Orthorhombic Na4BrCl3 from first principles

This crystal was modelled from AgCl (P42/mnm) by replacing 25% of the Cl by Br in an ordered pattern, then replacing Ag by Na.

How was it computed?
Structure relaxed by PBEsol in our DFT code. Also run on that structure: the hybrid HSE06 (Quantum ESPRESSO) and r2SCAN (Quantum ESPRESSO).

Computing times, on virtual CPUs of a shared AMD EPYC server
Method | k-points | One run
PBEsol (our DFT code) | 4×4×6 | not given
r2SCAN (Quantum ESPRESSO) | 4×4×6 | 3.2 min on 6 CPUs
M05-2X (VASP) | 2×2×4 | not given
HSE06 (Quantum ESPRESSO) | 2×2×4 | 3.6 min on 16 CPUs
HSE06+BSE (VASP) | 4×4×7 | not given
One run is the wall time to compute the 8-atom cell from scratch, at fixed geometry with those k-points, plus any analysis of its bands, orbitals and charges, which differs between methods. The time of a method with +BSE in its name includes its semilocal bands and screening, but not the run whose gap it borrows.

The formation energy's elemental references include the Br2 molecule.

Where are the atoms?
The crystal is orthorhombic (Amm2). Its primitive cell in fractional coordinates:
a, b, c = 7.506, 7.506, 4.553 Å; α, β, γ = 90°, 90°, 91.36°
Br 0.1862 0.8138 0
Cl 0.8115 0.1885 0
Cl 0.6901 0.6815 0.5
Cl 0.3185 0.3099 0.5
Na 0.1721 0.1918 0
Na 0.8082 0.8279 0
Na 0.334 0.666 0.5
Na 0.6794 0.3206 0.5

What does the calculation predict?
Property | Method and value
Band gap (eV) | PBEsol gives 4.42, HSE06 gives 5.58, r2SCAN gives 5.01
Formation energy (eV/atom) | PBEsol gives −1.710
Volume per atom (Å³) | PBEsol gives 32.05
Harmonic-mean electron mass (m_e) | PBEsol gives 0.471, r2SCAN gives 0.477

In PBEsol the gap is direct; the valence edge is mainly Br p; the conduction edge is mainly Na s. M05-2X typically makes a semiconductor's gap 2.1 eV too wide. The hybrid M05-2X in the program VASP disagrees on the band gap, giving 8.10 eV. VdW-DF-cx in the program VASP has no result, as its cell changes shape by over a third as it relaxes. Local-orbital PBEsol in the program CP2K has no result, as it failed a test of convergence. Excitons were added by the Bethe-Salpeter equation (HSE06+BSE, in VASP), on PBEsol bands moved rigidly to the gap of HSE06. In tests, such excitons' binding energies lay up to 35% above those of published calculations. The ions are held still. In a polar crystal their screening weakens the real binding, at times severalfold if it is well under 1 eV. The equation's k-mesh and limited bands can put its refractive index 5% off, or 10% near the absorption edge. HSE06's gap is often 1 to 3 eV too narrow in a wide-gap crystal, and about 1 eV in a thin film, which puts the excitons too low by as much, and an index up to 15% too high. In HSE06+BSE, the lowest direct exciton's binding energy is 1.32 eV, the lowest bright exciton's energy is 4.26 eV and the mean refractive index at 589 nm is 1.65. The binding energy counts from the smallest direct gap, and that exciton is bright.

What is known of its stability?
At 0 K, PBEsol finds almost no stiffness against one strain.